Relaxed structures: Ti2Ge

Films of Ti2Ge with (001) faces were cut to different thicknesses. Each has the bulk's composition, and bare surfaces. The in-plane lattice was held at the bulk's, and all atoms relaxed.

The (001) surface of Ti2Ge (I4/mmm), 7.1 Å film, relaxed in r2SCAN:
6
Lattice="3.6753 0 0 0 3.6753 0 0 0 18.1128" pbc="T T F"
Ti 1.838 1.838 6.725
Ge 0 0 6.99
Ti 1.838 0 9.056
Ti 0 1.838 9.056
Ge 0 0 11.123
Ti 1.838 1.838 11.388

The (001) surface of Ti2Ge (I4/mmm), 7.1 Å film, relaxed in PBEsol:
6
Lattice="3.6327 0 0 0 3.6327 0 0 0 18.1128" pbc="T T F"
Ti 1.816 1.816 6.738
Ge 0 0 7.002
Ti 1.816 0 9.056
Ti 0 1.816 9.056
Ge 0 0 11.111
Ti 1.816 1.816 11.375

The (001) surface of Ti2Ge (I4/mmm), 7.1 Å film, relaxed in r2SCAN+SOC:
6
Lattice="3.6761 0 0 0 3.6761 0 0 0 18.1128" pbc="T T F"
Ti 1.838 1.838 6.725
Ge 0 0 6.99
Ti 1.838 0 9.056
Ti 0 1.838 9.056
Ge 0 0 11.123
Ti 1.838 1.838 11.388

The (001) surface of Ti2Ge (I4/mmm), 14.3 Å film, relaxed in r2SCAN:
12
Lattice="3.6753 0 0 0 3.6753 0 0 0 25.2597" pbc="T T F"
Ti 1.838 1.838 6.753
Ge 0 0 6.986
Ti 1.838 0 9.018
Ti 0 1.838 9.018
Ge 0 0 11.033
Ti 1.838 1.838 11.603
Ti 0 0 13.657
Ge 1.838 1.838 14.226
Ti 1.838 0 16.241
Ti 0 1.838 16.241
Ge 1.838 1.838 18.274
Ti 0 0 18.506

The (001) surface of Ti2Ge (I4/mmm), 14.3 Å film, relaxed in PBEsol:
12
Lattice="3.6327 0 0 0 3.6327 0 0 0 25.2597" pbc="T T F"
Ti 1.816 1.816 6.775
Ge 0 0 7.007
Ti 1.816 0 9.036
Ti 0 1.816 9.036
Ge 0 0 11.042
Ti 1.816 1.816 11.613
Ti 0 0 13.647
Ge 1.816 1.816 14.218
Ti 1.816 0 16.224
Ti 0 1.816 16.224
Ge 1.816 1.816 18.253
Ti 0 0 18.485

The (001) surface of Ti2Ge (I4/mmm), 14.3 Å film, relaxed in r2SCAN+SOC:
12
Lattice="3.6761 0 0 0 3.6761 0 0 0 25.2597" pbc="T T F"
Ti 1.838 1.838 6.754
Ge 0 0 6.987
Ti 1.838 0 9.019
Ti 0 1.838 9.019
Ge 0 0 11.033
Ti 1.838 1.838 11.603
Ti 0 0 13.657
Ge 1.838 1.838 14.226
Ti 1.838 0 16.241
Ti 0 1.838 16.241
Ge 1.838 1.838 18.273
Ti 0 0 18.505

The (001) surface of Ti2Ge (I4/mmm), 21.4 Å film, relaxed in r2SCAN:
18
Lattice="3.6753 0 0 0 3.6753 0 0 0 32.4066" pbc="T T F"
Ti 1.838 1.838 6.745
Ge 0 0 6.97
Ti 1.838 0 9.003
Ti 0 1.838 9.003
Ge 0 0 11.018
Ti 1.838 1.838 11.587
Ti 0 0 13.644
Ge 1.838 1.838 14.214
Ti 1.838 0 16.203
Ti 0 1.838 16.203
Ge 1.838 1.838 18.193
Ti 0 0 18.762
Ti 1.838 1.838 20.82
Ge 0 0 21.388
Ti 1.838 0 23.404
Ti 0 1.838 23.404
Ge 0 0 25.436
Ti 1.838 1.838 25.662

The (001) surface of Ti2Ge (I4/mmm), 21.4 Å film, relaxed in PBEsol:
18
Lattice="3.6327 0 0 0 3.6327 0 0 0 32.4066" pbc="T T F"
Ti 1.816 1.816 6.777
Ge 0 0 7.006
Ti 1.816 0 9.035
Ti 0 1.816 9.035
Ge 0 0 11.04
Ti 1.816 1.816 11.611
Ti 0 0 13.644
Ge 1.816 1.816 14.219
Ti 1.816 0 16.203
Ti 0 1.816 16.203
Ge 1.816 1.816 18.187
Ti 0 0 18.763
Ti 1.816 1.816 20.796
Ge 0 0 21.367
Ti 1.816 0 23.372
Ti 0 1.816 23.372
Ge 0 0 25.401
Ti 1.816 1.816 25.63

The (001) surface of Ti2Ge (I4/mmm), 21.4 Å film, relaxed in r2SCAN+SOC:
18
Lattice="3.6761 0 0 0 3.6761 0 0 0 32.4066" pbc="T T F"
Ti 1.838 1.838 6.746
Ge 0 0 6.971
Ti 1.838 0 9.004
Ti 0 1.838 9.004
Ge 0 0 11.019
Ti 1.838 1.838 11.587
Ti 0 0 13.645
Ge 1.838 1.838 14.214
Ti 1.838 0 16.203
Ti 0 1.838 16.203
Ge 1.838 1.838 18.192
Ti 0 0 18.762
Ti 1.838 1.838 20.819
Ge 0 0 21.388
Ti 1.838 0 23.403
Ti 0 1.838 23.403
Ge 0 0 25.435
Ti 1.838 1.838 25.66
